HfSnPt2Se8 (C2/m)

The starting structure is that of SnSe2 (P-3m1), with 1/2 of the Sn replaced by Pt and 1/4 of the Sn replaced by Hf in one ordered arrangement.

Structure relaxed by r2SCAN+rVV10 in the program VASP. Relaxed separately: rev-vdW-DF2 (VASP).

Computing times, on virtual CPUs of a shared Intel Xeon server
Method | k-points | One run
r2SCAN+rVV10 (VASP) | 9×5×9 | 5.5 min on 16 CPUs
rev-vdW-DF2 (VASP) | 9×5×9 | 3.6 min on 12 CPUs
MS1 (VASP) | 9×5×9 | 5.9 min on 12 CPUs
HSE06 (VASP) | 5×3×5 | 66 min on 16 CPUs
One run is the wall time to compute the 12-atom cell from scratch, at fixed geometry with those k-points, plus any analysis of its bands, orbitals and charges, which differs between methods.

The density of states is a broadened average over interpolated bands, and can be 20% or more from the value at the Fermi level itself.

The crystal is monoclinic (C2/m). Its primitive cell in extended XYZ format, in Å:
12
Lattice="0 3.7463 0 -1.6426 0 6.3553 10.3285 -1.8732 6.0148" pbc="T T T"
Se 2.971 1.873 6.387
Se 0.449 0 4.578
Se 3.789 0 3.21
Se 1.254 1.873 1.483
Se 7.432 0 10.887
Se 4.897 1.873 9.16
Se 8.237 1.873 7.792
Se 5.715 0 5.984
Sn 0 0 0
Hf -0.821 1.873 3.178
Pt 4.753 1.873 4.598
Pt 3.933 0 7.772

Formation energy (eV/atom): r2SCAN+rVV10 gives −0.692, rev-vdW-DF2 gives −0.585
Volume per atom (Å³): r2SCAN+rVV10 gives 23.58, rev-vdW-DF2 gives 23.17
Density of states within 0.4 eV of E_F (states/eV per atom): r2SCAN+rVV10 gives 0.18, rev-vdW-DF2 gives 0.24

It has no band gap in r2SCAN+rVV10, and the states at the Fermi level are mainly Se p.